Crystal record: La4PdAuSn8 (Cm)

This crystal was derived from La2CuSn4 (Amm2) by replacing 50% of the Cu by Pd in an ordered pattern, then replacing Cu by Au.

How was it computed?
We optimised the atoms and lattice with plane-wave r2SCAN in VASP, keeping the symmetry. We then ran SOGGA (VASP) on the result. For comparison we relaxed it with PBEsol (VASP) and the machine-learned potential MACE-MPA-0.

Computing times, on virtual CPUs of a shared Intel Xeon server
Method | k-points | One run
r2SCAN (VASP) | 5×5×3 | 7.5 min on 16 CPUs
PBEsol (VASP) | 5×5×3 | 3 min on 12 CPUs
SOGGA (VASP) | 5×5×3 | 9.2 min on 4 CPUs
HSE06 (VASP) | 6×6×4 | 2.8 h on 16 CPUs
MACE-MPA-0 | n/a | under 1 s on 1 CPU
One run is the wall time to compute the 14-atom cell from scratch, at fixed geometry with those k-points, plus any analysis of its bands, orbitals and charges, which differs between methods. HSE06 (VASP) takes its exact exchange from every second k-point along each axis.

SOGGA is a GGA for solids, which keeps the gradient expansion to second order. The density of states is a broadened average over interpolated bands, and can be 20% or more from the value at the Fermi level itself.

What does the calculation predict?
Property | Method and value
Formation energy (eV/atom) | r2SCAN gives −0.769, PBEsol gives −0.752, MACE-MPA-0 gives −0.699
Volume per atom (Å³) | r2SCAN gives 27.70, PBEsol gives 26.61, MACE-MPA-0 gives 27.78
Bulk modulus (GPa) | MACE-MPA-0 gives 64
Density of states within 0.4 eV of E_F (states/eV per atom) | r2SCAN gives 0.34, PBEsol gives 0.40, SOGGA gives 0.40

It has no band gap in r2SCAN. It has none in HSE06 either.

What is known of its stability?
At 0 K, MACE-MPA-0 finds no imaginary vibration in a supercell of 56 atoms.

Where are the atoms?
The crystal is monoclinic, Cm (No. 8), with a = 9.063 Å, b = 9.021 Å, c = 9.755 Å, β = 103.4°. Its sites are Pd 2a (0.106, 0, 0.428); Au 2a (0.610, 0, 0.448); Sn 2a (0.817, 0, 0.273), 2a (0.318, 0, 0.272), 2a (0.177, 0, 0.706), 2a (0.683, 0, 0.726), 4b (0.225, 0.245, 0.903), 4b (0.069, 0.251, 0.274); La 2a (0.001, 0, 0.008), 2a (0.503, 0, 0.006), 4b (0.396, 0.250, 0.583).